Hexagonal HfHgGa from first principles

This crystal was modelled from HfAuGa (P-6m2) by replacing Au by Hg.

Method
GPAW relaxed the cell in PBE, with GPAW's PBE PAW data sets, plane waves to 550 eV, Gaussian smearing of 0.1 eV. That geometry also served for SCAN (VASP). A copy was also relaxed with the machine-learned potential PET-OMAD-S.

Computing times, on virtual CPUs of a shared server
Method | k-points | One run
PBE (GPAW) | 11×11×7 | 2.6 min on 2 CPUs
SCAN (VASP) | 11×11×7 | not given
PET-OMAD-S | n/a | under 1 s on 1 CPU
One run is the wall time to compute the 6-atom cell from scratch, at fixed geometry with those k-points, plus any analysis of its bands, orbitals and charges, which differs between methods.

A machine-learned potential finds that this structure, once disturbed, distorts and gains at least 12 meV per atom. The density of states is a broadened average over interpolated bands, and can be 20% or more from the value at the Fermi level itself.

Structure
The crystal is hexagonal (P-6m2). Its 6-atom cell in JSON:
{"lattice_angstrom": [[-2.2992, 3.9824, 0.0], [-2.2992, -3.9824, 0.0], [0.0, 0.0, 6.3883]], "species": ["Ga", "Ga", "Hf", "Hf", "Hg", "Hg"], "fractional": [[0.6667, 0.3333, 0.25], [0.6667, 0.3333, 0.75], [0.0, 0.0, 0.5], [0.0, 0.0, 0.0], [0.3333, 0.6667, 0.75], [0.3333, 0.6667, 0.25]]}

Stability
At 0 K, PET-OMAD-S finds it unstable, with imaginary vibration at the zone centre (down to 31i cm⁻¹).

Properties
Formation energy (eV/atom): PBE gives −0.119, PET-OMAD-S gives −0.218
Volume per atom (Å³): PBE gives 19.50, PET-OMAD-S gives 18.57
Bulk modulus (GPa): PET-OMAD-S gives 116
Density of states within 0.4 eV of E_F (states/eV per atom): PBE gives 0.43, SCAN gives 0.38

It has no band gap in PBE, and the states at the Fermi level are mainly Hf d.